Relaxed structures: Y2O3

In Y2O3, every Y atom was replaced by Al, Sc or Gd. Each began in the structure of Y2O3, and the atoms and the lattice relaxed within its symmetry.

Al2O3 (P-3m1), unstable to distortion according to a learned potential, relaxed in PBEsol (VASP):
{"group": "P-3m1", "cell": {"a": 2.874, "c": 6.883}, "sites": [["Al", "2d", "1/3", "2/3", 0.1979], ["O", "1a", 0, 0, 0], ["O", "2d", "1/3", "2/3", 0.7041]]}

Gd2O3 (P-3m1), held on the lattice of Y2O3, spin-polarized, relaxed in PBEsol (VASP):
{"group": "P-3m1", "cell": {"a": 3.637, "c": 5.783}, "sites": [["Gd", "2d", "1/3", "2/3", 0.245], ["O", "1a", 0, 0, 0], ["O", "2d", "1/3", "2/3", 0.6445]]}
